InGa2Al4PAs6 (Cm)

This crystal was built from Ga3Al4PAs6 (Cm; itself made from AlAs by substitution) by replacing 33.3% of the Ga by In in an ordered pattern.

How was it computed?
The geometry is from PBE (VASP, 450 eV cutoff) under symmetry constraints. Single-point runs followed with the hybrid HSE06@PBE (GPAW). Values from the machine-learned potential MACE-MPA-0 follow a separate relaxation.

Computing times, on virtual CPUs of a shared server
Method | k-points | One run
PBE (VASP) | 7×7×2 | not given
r2SCAN (VASP) | 7×7×2 | not given
HSE06@PBE (GPAW) | 4×4×1 | 4.7 min on 2 CPUs
MACE-MPA-0 | n/a | under 1 s on 1 CPU
One run is the wall time to compute the 14-atom cell from scratch, at fixed geometry with those k-points, plus any analysis of its bands, orbitals and charges, which differs between methods.

The formation energy's elemental references include orthorhombic P.

Where are the atoms?
data_InGa2Al4PAs6
_symmetry_space_group_name_H-M 'Cm'
_symmetry_Int_Tables_number 8
_cell_length_a 13.517
_cell_length_b 4.074
_cell_length_c 12.241
_cell_angle_alpha 90
_cell_angle_beta 95.7
_cell_angle_gamma 90
loop_
_atom_site_label
_atom_site_fract_x
_atom_site_fract_y
_atom_site_fract_z
Al1 0.5706 0 0.2919
Al2 0.1412 0 0.5739
Al3 0.7224 0 0.8526
Al4 0.8551 0 0.4291
P1 0.8904 0 0.8089
In1 0.9999 0 0.9934
Ga1 0.284 0 0.1456
Ga2 0.4266 0 0.7124
As1 0.4623 0 0.1178
As2 0.034 0 0.3971
As3 0.6069 0 0.6806
As4 0.191 0 0.9597
As5 0.7469 0 0.2522
As6 0.3187 0 0.5345

What does the calculation predict?
Property | Method and value
Band gap (eV) | PBE gives 0.94, HSE06@PBE gives 1.65
Formation energy (eV/atom) | PBE gives −0.412, MACE-MPA-0 gives −0.415
Volume per atom (Å³) | PBE gives 23.96, MACE-MPA-0 gives 23.85
Bulk modulus (GPa) | MACE-MPA-0 gives 74

In PBE the gap is direct; the valence edge is mainly As p.

What is known of its stability?
At 0 K, MACE-MPA-0 finds no imaginary vibration in a supercell of 56 atoms. Its PBE energy of mixing from Ga3Al4PAs6 and In3Al4PAs6 in the Cm structure is +4 meV/atom.